Orthorhombic AgHg2InS4 from first principles

This crystal was modelled from CuHg2InS4 (Pmn21) by replacing Cu by Ag.

Method
Structure relaxed by r2SCAN in our DFT code. Also run on that structure: the hybrid HSE06 (VASP) and the hybrid r2SCANh+SOC (our DFT code). Relaxed separately: PBEsol (our DFT code).

Computing times, on virtual CPUs of a shared AMD EPYC server
Method | k-points | One run
r2SCAN (our DFT code) | 3×4×4 | 2.3 min on 1 CPU
r2SCAN (VASP) | 3×4×4 | not given
PBEsol (our DFT code) | 3×4×4 | 72 s on 1 CPU
r2SCAN+SOC (our DFT code) | 3×4×4 | 2.7 min on 4 CPUs
HSE06 (VASP) | 2×2×2 | not given
r2SCANh+SOC (our DFT code) | 2×2×2 | 3.2 min on 6 CPUs
One run is the wall time to compute the 16-atom cell from scratch, at fixed geometry with those k-points, plus any analysis of its bands, orbitals and charges, which differs between methods.

The formation energy's elemental references include the S8 molecule. r2SCANh is a global hybrid on r2SCAN.

Structure
Orthorhombic, Pmn21 (No. 31), with a = 8.335 Å, b = 7.161 Å, c = 6.793 Å
S 2a (0, 0.846, 0.379), 2a (0, 0.172, 0.867), 4b (0.247, 0.328, 0.383)
Ag 2a (0, 0.840, 0.003)
In 2a (0, 0.173, 0.502)
Hg 4b (0.252, 0.332, 0.004)

In has 4 S at 2.48 Å; Ag has 4 S at 2.55 to 2.56 Å; Hg has 4 S at 2.57 Å.

Properties
Band gap (eV): r2SCAN gives 0.37, HSE06 gives 1.03, PBEsol gives 0.00, r2SCANh+SOC gives 0.93
Formation energy (eV/atom): r2SCAN gives −0.409, PBEsol gives −0.317
Volume per atom (Å³): r2SCAN gives 25.34, PBEsol gives 24.61
Harmonic-mean electron mass (m_e): r2SCAN gives 0.059
Harmonic-mean hole mass (m_e): r2SCAN gives 0.18
Highest TO phonon at Γ (cm⁻¹): PBEsol gives 309

In r2SCAN the gap is direct; the conduction edge is mainly Hg s and S s.

Stability
At 0 K, PBEsol finds no imaginary vibration at the zone centre.